Relaxed structures: CsPdO6I

In CsPdO6I, every I atom was replaced by Cl or Br. Each began in the structure of CsPdO6I, and the atoms and the lattice relaxed within its symmetry.

CsPdO6I (P312), relaxed in PBEsol (VASP):
{"group": "P312", "cell": {"a": 5.164, "c": 6.764}, "sites": [["Cs", "1a", 0, 0, 0], ["I", "1f", "2/3", "1/3", 0.5], ["O", "6l", 0.3778, 0.0122, 0.6598], ["Pd", "1d", "1/3", "2/3", 0.5]]}

CsPdO6Cl (P312), relaxed in PBEsol (VASP):
{"group": "P312", "cell": {"a": 4.879, "c": 6.642}, "sites": [["Cl", "1f", "2/3", "1/3", 0.5], ["Cs", "1a", 0, 0, 0], ["O", "6l", 0.3923, 0.045, 0.6488], ["Pd", "1d", "1/3", "2/3", 0.5]]}

CsPdO6Br (P312), relaxed in PBEsol (VASP):
{"group": "P312", "cell": {"a": 5.017, "c": 6.723}, "sites": [["Br", "1f", "2/3", "1/3", 0.5], ["Cs", "1a", 0, 0, 0], ["O", "6l", 0.3809, 0.0233, 0.6556], ["Pd", "1d", "1/3", "2/3", 0.5]]}

CsPdO6Br (P312), held on the lattice of CsPdO6I, relaxed in r2SCAN (VASP):
{"group": "P312", "cell": {"a": 5.161, "c": 6.851}, "sites": [["Br", "1f", "2/3", "1/3", 0.5], ["Cs", "1a", 0, 0, 0], ["O", "6l", 0.3885, 0.028, 0.6512], ["Pd", "1d", "1/3", "2/3", 0.5]]}

CsPdO6Br (P312), held on the lattice of CsPdO6I, relaxed in PBEsol (VASP):
{"group": "P312", "cell": {"a": 5.164, "c": 6.764}, "sites": [["Br", "1f", "2/3", "1/3", 0.5], ["Cs", "1a", 0, 0, 0], ["O", "6l", 0.3869, 0.0243, 0.6536], ["Pd", "1d", "1/3", "2/3", 0.5]]}
